Relaxed structures: TaCoTe2

Sheets with different numbers of (100) layers were taken from layered TaCoTe2, stacked as in the bulk. Each sheet stands free in vacuum, and its atoms and in-plane lattice relaxed.

TaCoTe2 (P21/c), relaxed in rVV10:
{"group": "P2_1/c", "cell": {"a": 8.297, "b": 6.343, "c": 7.841, "beta": 115.58}, "sites": [["Co", "4e", 0.1056, 0.1509, 0.0593], ["Ta", "4e", 0.0158, 0.5219, 0.8102], ["Te", "4e", 0.2324, 0.7437, 0.6463], ["Te", "4e", 0.3158, 0.2495, 0.4088]]}

A sheet of TaCoTe2 (P21/c), 1 layer, relaxed in r2SCAN+D3(BJ):
16
Lattice="7.7091 0 0 0 6.2837 0 0 0 17.7264" pbc="T T F"
Te 1.795 4.717 6.559
Te 5.649 4.709 6.559
Te 7.373 1.523 7.147
Te 3.519 1.619 7.147
Co 3.742 4.097 8.114
Co 7.596 5.329 8.114
Ta 5.368 0.144 8.75
Ta 1.513 2.997 8.75
Ta 6.196 3.286 8.976
Ta 2.341 6.139 8.976
Co 0.113 0.955 9.613
Co 3.967 2.187 9.613
Te 4.19 4.665 10.58
Te 0.336 4.761 10.58
Te 2.06 1.575 11.168
Te 5.914 1.567 11.168

A sheet of TaCoTe2 (P21/c), 1 layer, relaxed in rVV10:
16
Lattice="7.8135 0 0 0 6.343 0 0 0 17.7264" pbc="T T F"
Te 1.829 4.756 6.508
Te 5.736 4.758 6.508
Te 3.566 1.621 7.099
Te 7.473 1.551 7.099
Co 3.809 4.133 8.095
Co 7.716 5.381 8.095
Ta 5.441 0.143 8.745
Ta 1.534 3.028 8.745
Ta 6.279 3.315 8.981
Ta 2.373 6.2 8.981
Co 0.097 0.962 9.631
Co 4.004 2.21 9.631
Te 4.247 4.722 10.627
Te 0.34 4.792 10.627
Te 2.078 1.585 11.218
Te 5.985 1.587 11.218

A sheet of TaCoTe2 (P21/c), 2 layers, relaxed in r2SCAN+D3(BJ):
32
Lattice="7.7117 0 0 0 6.2742 0 0 0 25.2088" pbc="T T F"
Te 1.774 4.71 6.596
Te 5.63 4.701 6.596
Te 7.358 1.522 7.183
Te 3.503 1.615 7.183
Co 3.72 4.08 8.145
Co 7.575 5.331 8.145
Ta 5.346 0.144 8.787
Ta 1.49 2.993 8.787
Ta 6.169 3.276 9.012
Ta 2.313 6.135 9.012
Co 0.081 0.957 9.668
Co 3.937 2.18 9.668
Te 4.154 4.654 10.597
Te 0.298 4.758 10.597
Te 2.031 1.569 11.213
Te 5.887 1.568 11.213
Te 2.159 4.705 13.996
Te 6.015 4.706 13.996
Te 3.893 1.517 14.612
Te 0.037 1.621 14.612
Co 0.253 4.094 15.541
Co 4.109 5.317 15.541
Ta 1.877 0.139 16.197
Ta 5.733 2.998 16.197
Ta 2.701 3.281 16.421
Ta 6.556 6.13 16.421
Co 4.327 0.943 17.064
Co 0.471 2.194 17.064
Te 0.688 4.66 18.026
Te 4.544 4.752 18.026
Te 2.417 1.564 18.613
Te 6.272 1.573 18.613

A sheet of TaCoTe2 (P21/c), 2 layers, relaxed in rVV10:
32
Lattice="7.8242 0 0 0 6.3414 0 0 0 25.2088" pbc="T T F"
Te 1.841 4.757 6.499
Te 5.753 4.755 6.499
Te 3.585 1.619 7.087
Te 7.497 1.551 7.087
Co 3.821 4.121 8.08
Co 7.733 5.391 8.08
Ta 5.453 0.145 8.732
Ta 1.541 3.026 8.732
Ta 6.288 3.308 8.967
Ta 2.376 6.204 8.967
Co 0.095 0.968 9.638
Co 4.007 2.203 9.638
Te 4.24 4.716 10.593
Te 0.328 4.796 10.593
Te 2.078 1.583 11.218
Te 5.99 1.587 11.218
Te 2.173 4.758 13.991
Te 6.085 4.754 13.991
Te 3.924 1.546 14.616
Te 0.012 1.625 14.616
Co 0.245 4.138 15.571
Co 4.157 5.374 15.571
Ta 1.876 0.137 16.241
Ta 5.788 3.034 16.241
Ta 2.711 3.315 16.477
Ta 6.623 6.197 16.477
Co 4.343 0.95 17.129
Co 0.431 2.221 17.129
Te 0.666 4.722 18.122
Te 4.579 4.79 18.122
Te 2.41 1.584 18.71
Te 6.322 1.586 18.71
